Relaxed structures: LaFeSi

Biaxial strain was applied to LaFeSi in the (100) plane. Positive strain is tensile. The atoms and the rest of the lattice relaxed, so that the only stress is the imposed one.

LaFeSi (P4/nmm), relaxed in r2SCAN (our DFT code):
{"group": "P4/nmm", "origin": 2, "cell": {"a": 4.081, "c": 7.237}, "sites": [["Fe", "2a", 0.25, 0.75, 0], ["La", "2c", 0.25, 0.25, 0.6955], ["Si", "2c", 0.25, 0.25, 0.1498]]}

LaFeSi (P4/nmm), relaxed in r2SCAN+SOC (our DFT code):
{"group": "P4/nmm", "origin": 2, "cell": {"a": 4.081, "c": 7.236}, "sites": [["Fe", "2a", 0.25, 0.75, 0], ["La", "2c", 0.25, 0.25, 0.6955], ["Si", "2c", 0.25, 0.25, 0.1499]]}

LaFeSi (P4/nmm), relaxed in HSE06 (our DFT code):
{"group": "P4/nmm", "origin": 2, "cell": {"a": 4.073, "c": 7.396}, "sites": [["Fe", "2a", 0.25, 0.75, 0], ["La", "2c", 0.25, 0.25, 0.7039], ["Si", "2c", 0.25, 0.25, 0.1398]]}

LaFeSi (P4/nmm), relaxed in optB88-vdW (SIESTA):
{"group": "P4/nmm", "origin": 2, "cell": {"a": 4.111, "c": 7.077}, "sites": [["Fe", "2a", 0.25, 0.75, 0], ["La", "2c", 0.25, 0.25, 0.6865], ["Si", "2c", 0.25, 0.25, 0.1591]]}

LaFeSi (P4/nmm), -3% biaxial strain in the (100) plane, relaxed in r2SCAN (our DFT code):
{"group": "Pmmn", "origin": 2, "cell": {"a": 3.959, "b": 4.145, "c": 7.019}, "sites": [["Fe", "2a", 0.25, 0.25, 0.9952], ["La", "2b", 0.25, 0.75, 0.3126], ["Si", "2b", 0.25, 0.75, 0.8447]]}

LaFeSi (P4/nmm), -3% biaxial strain in the (100) plane, relaxed in PBEsol (our DFT code):
{"group": "Pmmn", "origin": 2, "cell": {"a": 3.924, "b": 4.117, "c": 6.814}, "sites": [["Fe", "2a", 0.25, 0.25, 0.9947], ["La", "2b", 0.25, 0.75, 0.3198], ["Si", "2b", 0.25, 0.75, 0.838]]}

LaFeSi (P4/nmm), -3% biaxial strain in the (100) plane, relaxed in r2SCAN+SOC (our DFT code):
{"group": "Pmmn", "origin": 2, "cell": {"a": 3.959, "b": 4.145, "c": 7.02}, "sites": [["Fe", "2a", 0.25, 0.25, 0.9952], ["La", "2b", 0.25, 0.75, 0.3126], ["Si", "2b", 0.25, 0.75, 0.8445]]}

LaFeSi (P4/nmm), -3% biaxial strain in the (100) plane, relaxed in HSE06 (our DFT code):
{"group": "Pmmn", "origin": 2, "cell": {"a": 3.951, "b": 4.128, "c": 7.173}, "sites": [["Fe", "2a", 0.25, 0.25, 0.9952], ["La", "2b", 0.25, 0.75, 0.3046], ["Si", "2b", 0.25, 0.75, 0.8541]]}

LaFeSi (P4/nmm), -3% biaxial strain in the (100) plane, relaxed in optB88-vdW (SIESTA):
{"group": "Pmmn", "origin": 2, "cell": {"a": 3.988, "b": 4.19, "c": 6.865}, "sites": [["Fe", "2a", 0.25, 0.25, 0.9946], ["La", "2b", 0.25, 0.75, 0.3196], ["Si", "2b", 0.25, 0.75, 0.836]]}

LaFeSi (P4/nmm), -1.5% biaxial strain in the (100) plane, relaxed in r2SCAN (our DFT code):
{"group": "Pmmn", "origin": 2, "cell": {"a": 4.02, "b": 4.113, "c": 7.128}, "sites": [["Fe", "2a", 0.25, 0.25, 0.9976], ["La", "2b", 0.25, 0.75, 0.3085], ["Si", "2b", 0.25, 0.75, 0.8475]]}

LaFeSi (P4/nmm), -1.5% biaxial strain in the (100) plane, relaxed in PBEsol (our DFT code):
{"group": "Pmmn", "origin": 2, "cell": {"a": 3.985, "b": 4.08, "c": 6.919}, "sites": [["Fe", "2a", 0.25, 0.25, 0.9974], ["La", "2b", 0.25, 0.75, 0.3163], ["Si", "2b", 0.25, 0.75, 0.8407]]}

LaFeSi (P4/nmm), -1.5% biaxial strain in the (100) plane, relaxed in r2SCAN+SOC (our DFT code):
{"group": "Pmmn", "origin": 2, "cell": {"a": 4.02, "b": 4.113, "c": 7.129}, "sites": [["Fe", "2a", 0.25, 0.25, 0.9976], ["La", "2b", 0.25, 0.75, 0.3086], ["Si", "2b", 0.25, 0.75, 0.8474]]}

LaFeSi (P4/nmm), -1.5% biaxial strain in the (100) plane, relaxed in HSE06 (our DFT code):
{"group": "Pmmn", "origin": 2, "cell": {"a": 4.012, "b": 4.1, "c": 7.284}, "sites": [["Fe", "2a", 0.25, 0.25, 0.9977], ["La", "2b", 0.25, 0.75, 0.3003], ["Si", "2b", 0.25, 0.75, 0.8573]]}

LaFeSi (P4/nmm), -1.5% biaxial strain in the (100) plane, relaxed in optB88-vdW (SIESTA):
{"group": "Pmmn", "origin": 2, "cell": {"a": 4.049, "b": 4.153, "c": 6.971}, "sites": [["Fe", "2a", 0.25, 0.25, 0.9973], ["La", "2b", 0.25, 0.75, 0.3168], ["Si", "2b", 0.25, 0.75, 0.8386]]}

LaFeSi (P4/nmm), +1.5% biaxial strain in the (100) plane, relaxed in r2SCAN (our DFT code):
{"group": "Pmmn", "origin": 2, "cell": {"a": 4.051, "b": 4.143, "c": 7.345}, "sites": [["Fe", "2a", 0.25, 0.25, 0.9977], ["La", "2b", 0.25, 0.75, 0.3004], ["Si", "2b", 0.25, 0.75, 0.8528]]}

LaFeSi (P4/nmm), +1.5% biaxial strain in the (100) plane, relaxed in PBEsol (our DFT code):
{"group": "Pmmn", "origin": 2, "cell": {"a": 4.013, "b": 4.106, "c": 7.13}, "sites": [["Fe", "2a", 0.25, 0.25, 0.9975], ["La", "2b", 0.25, 0.75, 0.3087], ["Si", "2b", 0.25, 0.75, 0.8459]]}

LaFeSi (P4/nmm), +1.5% biaxial strain in the (100) plane, relaxed in r2SCAN+SOC (our DFT code):
{"group": "Pmmn", "origin": 2, "cell": {"a": 4.051, "b": 4.142, "c": 7.346}, "sites": [["Fe", "2a", 0.25, 0.25, 0.9977], ["La", "2b", 0.25, 0.75, 0.3003], ["Si", "2b", 0.25, 0.75, 0.8527]]}

LaFeSi (P4/nmm), +1.5% biaxial strain in the (100) plane, relaxed in HSE06 (our DFT code):
{"group": "Pmmn", "origin": 2, "cell": {"a": 4.046, "b": 4.134, "c": 7.505}, "sites": [["Fe", "2a", 0.25, 0.25, 0.9979], ["La", "2b", 0.25, 0.75, 0.2921], ["Si", "2b", 0.25, 0.75, 0.8627]]}

LaFeSi (P4/nmm), +1.5% biaxial strain in the (100) plane, relaxed in optB88-vdW (SIESTA):
{"group": "Pmmn", "origin": 2, "cell": {"a": 4.073, "b": 4.173, "c": 7.183}, "sites": [["Fe", "2a", 0.25, 0.25, 0.9976], ["La", "2b", 0.25, 0.75, 0.3104], ["Si", "2b", 0.25, 0.75, 0.8434]]}

LaFeSi (P4/nmm), +3% biaxial strain in the (100) plane, relaxed in r2SCAN (our DFT code):
{"group": "Pmmn", "origin": 2, "cell": {"a": 4.022, "b": 4.204, "c": 7.454}, "sites": [["Fe", "2a", 0.25, 0.25, 0.9955], ["La", "2b", 0.25, 0.75, 0.2962], ["Si", "2b", 0.25, 0.75, 0.8554]]}

LaFeSi (P4/nmm), +3% biaxial strain in the (100) plane, relaxed in PBEsol (our DFT code):
{"group": "Pmmn", "origin": 2, "cell": {"a": 3.981, "b": 4.167, "c": 7.235}, "sites": [["Fe", "2a", 0.25, 0.25, 0.9951], ["La", "2b", 0.25, 0.75, 0.3047], ["Si", "2b", 0.25, 0.75, 0.8484]]}

LaFeSi (P4/nmm), +3% biaxial strain in the (100) plane, relaxed in r2SCAN+SOC (our DFT code):
{"group": "Pmmn", "origin": 2, "cell": {"a": 4.022, "b": 4.203, "c": 7.454}, "sites": [["Fe", "2a", 0.25, 0.25, 0.9955], ["La", "2b", 0.25, 0.75, 0.2962], ["Si", "2b", 0.25, 0.75, 0.8552]]}

LaFeSi (P4/nmm), +3% biaxial strain in the (100) plane, relaxed in HSE06 (our DFT code):
{"group": "Pmmn", "origin": 2, "cell": {"a": 4.022, "b": 4.195, "c": 7.616}, "sites": [["Fe", "2a", 0.25, 0.25, 0.9962], ["La", "2b", 0.25, 0.75, 0.2882], ["Si", "2b", 0.25, 0.75, 0.8651]]}

LaFeSi (P4/nmm), +3% biaxial strain in the (100) plane, relaxed in optB88-vdW (SIESTA):
{"group": "Pmmn", "origin": 2, "cell": {"a": 4.04, "b": 4.234, "c": 7.289}, "sites": [["Fe", "2a", 0.25, 0.25, 0.995], ["La", "2b", 0.25, 0.75, 0.3067], ["Si", "2b", 0.25, 0.75, 0.8457]]}

LaFeSi (P4/nmm), +3% biaxial strain in the (100) plane, other dimensions held, relaxed in r2SCAN (our DFT code):
{"group": "Pmmn", "origin": 2, "cell": {"a": 4.081, "b": 4.204, "c": 7.454}, "sites": [["Fe", "2a", 0.25, 0.25, 0.9971], ["La", "2b", 0.25, 0.75, 0.2944], ["Si", "2b", 0.25, 0.75, 0.8557]]}

LaFeSi (P4/nmm), +3% biaxial strain in the (100) plane, other dimensions held, relaxed in PBEsol (our DFT code):
{"group": "Pmmn", "origin": 2, "cell": {"a": 4.046, "b": 4.167, "c": 7.235}, "sites": [["Fe", "2a", 0.25, 0.25, 0.997], ["La", "2b", 0.25, 0.75, 0.3027], ["Si", "2b", 0.25, 0.75, 0.849]]}

LaFeSi (P4/nmm), +3% biaxial strain in the (100) plane, other dimensions held, relaxed in r2SCAN+SOC (our DFT code):
{"group": "Pmmn", "origin": 2, "cell": {"a": 4.081, "b": 4.203, "c": 7.454}, "sites": [["Fe", "2a", 0.25, 0.25, 0.9972], ["La", "2b", 0.25, 0.75, 0.2944], ["Si", "2b", 0.25, 0.75, 0.8556]]}

LaFeSi (P4/nmm), +3% biaxial strain in the (100) plane, other dimensions held, relaxed in HSE06 (our DFT code):
{"group": "Pmmn", "origin": 2, "cell": {"a": 4.073, "b": 4.195, "c": 7.616}, "sites": [["Fe", "2a", 0.25, 0.25, 0.9975], ["La", "2b", 0.25, 0.75, 0.2867], ["Si", "2b", 0.25, 0.75, 0.8652]]}

LaFeSi (P4/nmm), +3% biaxial strain in the (100) plane, other dimensions held, relaxed in optB88-vdW (SIESTA):
{"group": "Pmmn", "origin": 2, "cell": {"a": 4.111, "b": 4.234, "c": 7.289}, "sites": [["Fe", "2a", 0.25, 0.25, 0.997], ["La", "2b", 0.25, 0.75, 0.305], ["Si", "2b", 0.25, 0.75, 0.8462]]}
